Relaxed structures: BaPb4Se5

Films of BaPb4Se5 with (010) faces were cut to different thicknesses. Each has the bulk's composition, and bare surfaces. The in-plane lattice was held at the bulk's, and all atoms relaxed.

The (010) surface of BaPb4Se5 (Immm), 6.2 Å film, relaxed in HSE06:
20
Lattice="22.2041 0 0 0 4.4228 0 0 0 16.1005" pbc="T T F"
Ba 11.102 2.211 6.268
Se 8.773 0 6.427
Se 13.431 0 6.427
Pb 6.52 2.211 6.584
Pb 15.684 2.211 6.584
Se 0 0 6.747
Se 4.374 0 6.747
Se 17.83 0 6.747
Pb 2.125 2.211 6.863
Pb 20.079 2.211 6.863
Pb 8.977 0 9.238
Pb 13.227 0 9.238
Se 6.728 2.211 9.354
Se 11.102 2.211 9.354
Se 15.476 2.211 9.354
Pb 4.582 0 9.516
Pb 17.622 0 9.516
Se 2.329 2.211 9.673
Se 19.875 2.211 9.673
Ba 0 0 9.833

The (010) surface of BaPb4Se5 (Immm), 6.2 Å film, relaxed in PBEsol:
20
Lattice="21.9347 0 0 0 4.3728 0 0 0 16.1005" pbc="T T F"
Ba 10.967 2.186 6.284
Se 8.659 0 6.407
Se 13.276 0 6.407
Pb 6.45 2.186 6.602
Pb 15.485 2.186 6.602
Se 4.31 0 6.722
Se 17.625 0 6.722
Se 0 0 6.756
Pb 2.108 2.186 6.882
Pb 19.827 2.186 6.882
Pb 8.86 0 9.218
Pb 13.075 0 9.218
Se 10.967 2.186 9.344
Se 6.658 2.186 9.378
Se 15.277 2.186 9.378
Pb 4.518 0 9.499
Pb 17.417 0 9.499
Se 2.308 2.186 9.693
Se 19.626 2.186 9.693
Ba 0 0 9.816

The (010) surface of BaPb4Se5 (Immm), 6.2 Å film, relaxed in r2SCAN:
20
Lattice="22.2232 0 0 0 4.429 0 0 0 16.1005" pbc="T T F"
Ba 11.112 2.214 6.255
Se 8.777 0 6.424
Se 13.447 0 6.424
Pb 6.523 2.214 6.57
Pb 15.7 2.214 6.57
Se 0 0 6.749
Se 4.375 0 6.756
Se 17.848 0 6.756
Pb 2.128 2.214 6.859
Pb 20.096 2.214 6.859
Pb 8.984 0 9.241
Pb 13.239 0 9.241
Se 6.737 2.214 9.344
Se 15.486 2.214 9.344
Se 11.112 2.214 9.351
Pb 4.588 0 9.53
Pb 17.635 0 9.53
Se 2.335 2.214 9.677
Se 19.888 2.214 9.677
Ba 0 0 9.845

The (010) surface of BaPb4Se5 (Immm), 9.3 Å film, relaxed in HSE06:
30
Lattice="22.2041 0 0 0 4.4228 0 0 0 19.201" pbc="T T F"
Se 0 0 6.426
Ba 11.102 2.211 6.435
Se 8.735 0 6.531
Se 13.469 0 6.531
Se 4.381 0 6.578
Se 17.823 0 6.578
Pb 2.216 2.211 6.623
Pb 19.988 2.211 6.623
Pb 6.576 2.211 6.656
Pb 15.628 2.211 6.656
Ba 0 0 9.601
Pb 4.491 0 9.601
Pb 8.915 0 9.601
Pb 13.289 0 9.601
Pb 17.713 0 9.601
Se 2.338 2.211 9.601
Se 6.702 2.211 9.601
Se 11.102 2.211 9.601
Se 15.502 2.211 9.601
Se 19.866 2.211 9.601
Pb 6.576 2.211 12.545
Pb 15.628 2.211 12.545
Se 4.381 0 12.623
Se 17.823 0 12.623
Pb 2.216 2.211 12.578
Pb 19.988 2.211 12.578
Se 8.735 0 12.67
Se 13.469 0 12.67
Se 0 0 12.775
Ba 11.102 2.211 12.766

The (010) surface of BaPb4Se5 (Immm), 9.3 Å film, relaxed in PBEsol:
30
Lattice="21.9347 0 0 0 4.3728 0 0 0 19.201" pbc="T T F"
Se 0 0 6.439
Ba 10.967 2.186 6.47
Se 4.325 0 6.599
Se 8.629 0 6.559
Se 13.306 0 6.559
Se 17.61 0 6.599
Pb 2.181 2.186 6.655
Pb 6.491 2.186 6.677
Pb 15.444 2.186 6.677
Pb 19.753 2.186 6.655
Ba 0 0 9.601
Pb 4.445 0 9.601
Pb 8.81 0 9.601
Pb 13.125 0 9.601
Pb 17.489 0 9.601
Se 2.309 2.186 9.601
Se 6.626 2.186 9.601
Se 10.967 2.186 9.601
Se 15.309 2.186 9.601
Se 19.625 2.186 9.601
Pb 2.181 2.186 12.546
Pb 6.491 2.186 12.524
Pb 15.444 2.186 12.524
Pb 19.753 2.186 12.546
Se 4.325 0 12.602
Se 8.629 0 12.642
Se 13.306 0 12.642
Se 17.61 0 12.602
Ba 10.967 2.186 12.731
Se 0 0 12.762

The (010) surface of BaPb4Se5 (Immm), 9.3 Å film, relaxed in r2SCAN:
30
Lattice="22.2232 0 0 0 4.429 0 0 0 19.201" pbc="T T F"
Se 0 0 6.418
Ba 11.112 2.214 6.424
Se 8.74 0 6.528
Se 13.483 0 6.528
Se 4.383 0 6.576
Se 17.841 0 6.576
Pb 2.217 2.214 6.618
Pb 20.007 2.214 6.618
Pb 6.579 2.214 6.653
Pb 15.644 2.214 6.653
Ba 0 0 9.601
Pb 4.497 0 9.601
Pb 8.925 0 9.601
Pb 13.298 0 9.601
Pb 17.726 0 9.601
Se 2.343 2.214 9.601
Se 6.711 2.214 9.601
Se 11.112 2.214 9.601
Se 15.513 2.214 9.601
Se 19.88 2.214 9.601
Pb 6.579 2.214 12.548
Pb 15.644 2.214 12.548
Se 4.383 0 12.625
Se 17.841 0 12.625
Pb 2.217 2.214 12.583
Pb 20.007 2.214 12.583
Se 8.74 0 12.673
Se 13.483 0 12.673
Se 0 0 12.783
Ba 11.112 2.214 12.777

The (010) surface of BaPb4Se5 (Immm), 12.4 Å film, relaxed in HSE06:
40
Lattice="22.2041 0 0 0 4.4228 0 0 0 22.3015" pbc="T T F"
Ba 11.102 2.211 6.163
Se 8.762 0 6.316
Se 13.442 0 6.316
Pb 6.493 2.211 6.501
Pb 15.711 2.211 6.501
Se 0 0 6.589
Se 4.374 0 6.608
Se 17.83 0 6.608
Pb 2.117 2.211 6.7
Pb 20.087 2.211 6.7
Pb 8.878 0 9.161
Pb 13.326 0 9.161
Se 6.721 2.211 9.31
Se 11.102 2.211 9.257
Se 15.483 2.211 9.31
Pb 4.501 0 9.439
Pb 17.703 0 9.439
Se 2.352 2.211 9.531
Se 19.852 2.211 9.531
Ba 0 0 9.775
Ba 11.102 2.211 12.526
Se 8.75 0 12.77
Se 13.454 0 12.77
Pb 6.601 2.211 12.862
Pb 15.603 2.211 12.862
Se 0 0 13.045
Se 4.381 0 12.991
Se 17.823 0 12.991
Pb 2.224 2.211 13.141
Pb 19.98 2.211 13.141
Pb 8.985 0 15.602
Pb 13.219 0 15.602
Se 6.728 2.211 15.693
Se 11.102 2.211 15.712
Se 15.476 2.211 15.693
Pb 4.609 0 15.801
Pb 17.595 0 15.801
Se 2.34 2.211 15.985
Se 19.864 2.211 15.985
Ba 0 0 16.139

The (010) surface of BaPb4Se5 (Immm), 12.4 Å film, relaxed in PBEsol:
40
Lattice="21.9347 0 0 0 4.3728 0 0 0 22.3015" pbc="T T F"
Ba 10.967 2.186 6.237
Se 8.644 0 6.402
Se 13.291 0 6.402
Se 0 0 6.637
Pb 6.433 2.186 6.622
Pb 15.502 2.186 6.622
Se 4.314 0 6.671
Se 17.621 0 6.671
Pb 2.116 2.186 6.799
Pb 19.818 2.186 6.799
Pb 8.782 0 9.273
Pb 13.152 0 9.273
Se 10.967 2.186 9.302
Pb 4.452 0 9.536
Pb 17.482 0 9.536
Se 6.647 2.186 9.455
Se 15.288 2.186 9.455
Se 2.328 2.186 9.651
Se 19.607 2.186 9.651
Ba 0 0 9.784
Ba 10.967 2.186 12.517
Se 8.64 0 12.651
Se 13.295 0 12.651
Se 4.321 0 12.847
Se 17.614 0 12.847
Pb 6.515 2.186 12.766
Pb 15.42 2.186 12.766
Se 0 0 13
Pb 2.185 2.186 13.029
Pb 19.75 2.186 13.029
Pb 8.851 0 15.503
Pb 13.084 0 15.503
Se 6.654 2.186 15.63
Se 15.281 2.186 15.63
Pb 4.534 0 15.679
Pb 17.4 0 15.679
Se 10.967 2.186 15.665
Se 2.323 2.186 15.9
Se 19.611 2.186 15.9
Ba 0 0 16.065

The (010) surface of BaPb4Se5 (Immm), 12.4 Å film, relaxed in r2SCAN:
40
Lattice="22.2232 0 0 0 4.429 0 0 0 22.3015" pbc="T T F"
Ba 11.112 2.214 6.144
Se 8.764 0 6.317
Se 13.459 0 6.317
Pb 6.499 2.214 6.505
Pb 15.724 2.214 6.505
Se 0 0 6.597
Se 4.375 0 6.627
Se 17.848 0 6.627
Pb 2.124 2.214 6.711
Pb 20.099 2.214 6.711
Pb 8.888 0 9.175
Pb 13.336 0 9.175
Se 6.733 2.214 9.325
Se 11.112 2.214 9.251
Se 15.49 2.214 9.325
Pb 4.509 0 9.471
Pb 17.714 0 9.471
Se 2.36 2.214 9.556
Se 19.863 2.214 9.556
Ba 0 0 9.79
Ba 11.112 2.214 12.511
Se 8.752 0 12.745
Se 13.472 0 12.745
Pb 6.603 2.214 12.83
Pb 15.621 2.214 12.83
Se 4.378 0 12.977
Se 17.845 0 12.977
Se 0 0 13.05
Pb 2.224 2.214 13.126
Pb 19.999 2.214 13.126
Pb 8.987 0 15.59
Pb 13.236 0 15.59
Se 6.736 2.214 15.674
Se 11.112 2.214 15.705
Se 15.487 2.214 15.674
Pb 4.613 0 15.797
Pb 17.611 0 15.797
Se 2.348 2.214 15.985
Se 19.876 2.214 15.985
Ba 0 0 16.157
